Triclinic CuAg3Hg2Si2S8 from first principles

CuAg3Hg2Si2S8 was built from Cu2HgSiS4 (Pmn21) by replacing 75% of the Cu by Ag in an ordered pattern.

The geometry is from HSE06 (VASP, 500 eV cutoff). Single-point runs followed with G0W0@PBE (VASP).

Computing times, on virtual CPUs of a shared Intel Xeon server
Method | k-points | One run
HSE06 (VASP) | 2×2×2 | 6.5 min on 12 CPUs
r2SCAN (VASP) | 3×4×4 | 3.2 min on 12 CPUs
r2SCANh (VASP) | 2×2×2 | 3.2 min on 12 CPUs
G0W0@PBE (VASP) | 2×2×2 | 21 min on 16 CPUs
evGW0@r2SCAN (VASP) | 1×2×2 | 19 min on 16 CPUs
One run is the wall time to compute the 16-atom cell from scratch, at fixed geometry with those k-points, plus any analysis of its bands, orbitals and charges, which differs between methods. Semilocal runs correct the energies, forces and stresses of HSE06 (VASP) for a coarse k-mesh, and a single run's time leaves them out.

The G0W0@PBE gap is rough, as its basis and k-mesh aren't fully converged. Spin-orbit coupling is left out of the properties listed below, though the crystal holds Hg. The formation energy's elemental references include the S8 molecule. The HSE06 k-mesh is coarse, which can put its gap about 0.1 eV off.

The crystal is triclinic, P1 (No. 1), with a = 6.537 Å, b = 6.903 Å, c = 7.714 Å, α = 89.9°, β = 89.9°, γ = 89.6°. Its sites are Si (0.010, 0.324, 0.996), (0.502, 0.673, 0.505); S (0.112, 0.614, 0.995), (0.609, 0.380, 0.518), (0.683, 0.304, 0.984), (0.178, 0.681, 0.502), (0.112, 0.177, 0.223), (0.608, 0.816, 0.277), (0.142, 0.175, 0.778), (0.599, 0.843, 0.723); Ag (0.992, 0.829, 0.243), (0.501, 0.177, 0.256), (0.982, 0.841, 0.752); Cu (0.498, 0.178, 0.747); Hg (0.504, 0.634, 0.995), (0.001, 0.355, 0.506).

Method | Band gap (eV) | Formation energy (eV/atom) | Volume per atom (Å³)
HSE06 | 1.68 | −0.444 | 21.75
G0W0@PBE | 1.18 | n/a | n/a

In HSE06 the gap is direct; the valence edge is mainly S p and Cu d; the conduction edge is mainly S s and Hg s. The self-consistent evGW0@r2SCAN in the program VASP gives a band gap of 1.34 eV. PBEsol in the program VASP disagrees on the band gap, giving 0.49 eV. optPBE-vdW typically makes a semiconductor's gap 1.0 eV too narrow. OptPBE-vdW in the program VASP disagrees on the band gap, giving 0.51 eV.

At 0 K, the machine-learned potential PET-OMat-S finds no imaginary vibration in a supercell of 64 atoms. Its HSE06 energy of mixing from Cu2HgSiS4 and Ag2HgSiS4 in the Pmn21 structure is +7 meV/atom.